Relaxed structures: BaSbGaS4

One point defect at a time was put into BaSbGaS4: S vacancy (site 2 of 3); S vacancy (site 3 of 3). The perfect cell has 28 atoms. Its lattice was held, and the atoms relaxed.

A neutral S vacancy (site 2 of 3) in BaSbGaS4 (P21/m), 28-atom cell, relaxed in PBEsol:
27
Lattice="4.2595 0 7.9311 -6.7541 6.6666 0.071 -6.7541 -6.6666 0.071" pbc="T T T"
Sb -8.642 -4.781 0.099
Sb -8.642 1.448 0.099
S -7.324 -1.667 0.715
Ga -5.545 -4.989 1.504
Ga -5.545 1.656 1.504
S -4.191 3.462 1.644
S -10.945 -0.129 1.715
S -4.167 -3.249 1.942
S -4.167 -0.084 1.942
S -0.288 1.524 3.056
S -7.042 1.809 3.127
Ba -6.436 -1.667 3.683
Ba -5.998 5 3.814
Ba -2.994 -5.06 4.337
Ba -2.994 1.727 4.337
S -2.58 5 4.719
S -1.94 -1.667 5.081
S -5.073 -3.431 6.048
S -5.073 0.098 6.048
Ga -3.67 -1.667 6.442
S 1.664 -0.038 6.535
S -5.09 3.371 6.606
Ga -3.422 5 6.862
S -2.003 -5.09 7.279
S -2.003 1.757 7.279
Sb -7.56 -1.667 7.836
Sb -0.542 -1.667 7.976

A neutral S vacancy (site 3 of 3) in BaSbGaS4 (P21/m), 28-atom cell, relaxed in PBEsol:
27
Lattice="4.2595 0 7.9311 -6.7541 6.6666 0.071 -6.7541 -6.6666 0.071" pbc="T T T"
Sb -1.847 1.785 0.031
Sb -11.658 -1.549 0.153
Sb -4.863 -2.135 0.257
S -7.294 -1.993 0.76
S -7.308 4.86 0.811
Ga -5.39 -4.628 1.445
Ga -5.517 1.538 1.49
S -4.161 3.389 1.821
S -4.139 -0.286 1.872
S -10.835 0.117 1.874
S -7.099 1.578 3.044
S -6.734 -4.766 3.231
Ba -6.252 5.1 3.733
Ba -6.338 -1.53 3.766
Ba -2.89 1.679 4.302
Ba -3.07 -5.003 4.407
S -2.383 -1.721 4.729
S -9.018 -1.554 5.042
S -5.076 3.275 6.097
S -5.184 -3.344 6.275
S -5.14 0.108 6.305
S 1.528 0.137 6.267
Ga -3.675 -1.625 6.526
Ga -3.775 5.09 6.591
S -1.971 -5.197 7.279
S -1.996 1.481 7.264
Sb -4.332 1.787 7.978
